Crystal record: LaMoN2 (R-3m)

This crystal was built from ScMoN2 (R-3m) by replacing Sc by In, then replacing In by La.

How was it computed?
Structure relaxed by PBEsol in the program VASP. Relaxed separately: the machine-learned potential MACE-MPA-0 and r2SCAN (VASP).

Computing times, on virtual CPUs of a shared Intel Xeon server
Method | k-points | One run
PBEsol (VASP) | 15×15×15 | not given
r2SCAN (VASP) | 15×15×15 | not given
RPA@r2SCAN (VASP) | n/a | not given
MACE-MPA-0 | n/a | under 1 s on 1 CPU
PBEsol+DMFT (w2dynamics) | 14×14×14 | 9.1 min on 8 CPUs
One run is the wall time to compute the 4-atom cell from scratch, at fixed geometry with those k-points, plus any analysis of its bands, orbitals and charges, which differs between methods. The RPA's time for a cell covers about twenty starts of its program, on the primitive cell and several k-meshes, which count as one run. DMFT's k-points and times are for primitive cells, which can have fewer atoms, and one run covers its bands and all the iterations of its loop.

The cell's proportions changed by 29% as it relaxed. A machine-learned potential finds that this structure, once disturbed, distorts and gains at least 32 meV per atom. The Fermi velocity is from interpolated bands, which at times puts it 10 to 20% too low. The density of states is a broadened average over interpolated bands, and can be 20% or more from the value at the Fermi level itself.

What does the calculation predict?
Property | Method and value
Formation energy (eV/atom) | PBEsol gives −0.936, MACE-MPA-0 gives −0.803, r2SCAN gives −0.905
Volume per atom (Å³) | PBEsol gives 12.61, MACE-MPA-0 gives 13.29, r2SCAN gives 13.03
Bulk modulus (GPa) | MACE-MPA-0 gives 201
Density of states at E_F (states/eV per atom) | PBEsol gives 0.50, r2SCAN gives 0.55
Mean Fermi velocity (10⁵ m/s) | PBEsol gives 4.0, r2SCAN gives 3.3

It has no band gap in PBEsol, and the states at the Fermi level are mainly Mo d. Dynamical mean-field theory (PBEsol+DMFT in w2dynamics; U = 3.7 eV and J = 0.53 eV on Mo d; a static U of 6 eV on N p; no 4f states) describes the paramagnet at 600 K. Such results depend on U and J, and some true Mott insulators stay metals. The paramagnet is a Fermi liquid. It has a mass enhancement of 1.2 and no large unscreened d moment.

What is known of its stability?
At 0 K, MACE-MPA-0 finds it unstable, with imaginary vibration in a supercell of 16 atoms (down to 76i cm⁻¹). The RPA's numerical error is about 5 meV per atom in a crystal with a clear gap and 15 in one without, or at times three times that, so it doesn't resolve smaller differences. In RPA@r2SCAN (VASP), at the PBEsol geometry and so with some strain energy, this crystal's formation energy from the elements is −0.677 eV/atom.

Where are the atoms?
data_LaMoN2
_symmetry_space_group_name_H-M 'R-3m'
_symmetry_Int_Tables_number 166
_cell_length_a 3.223
_cell_length_b 3.223
_cell_length_c 16.817
_cell_angle_alpha 90
_cell_angle_beta 90
_cell_angle_gamma 120
loop_
_atom_site_label
_atom_site_fract_x
_atom_site_fract_y
_atom_site_fract_z
N1 0 0 0.2326
La1 0 0 0
Mo1 0 0 0.5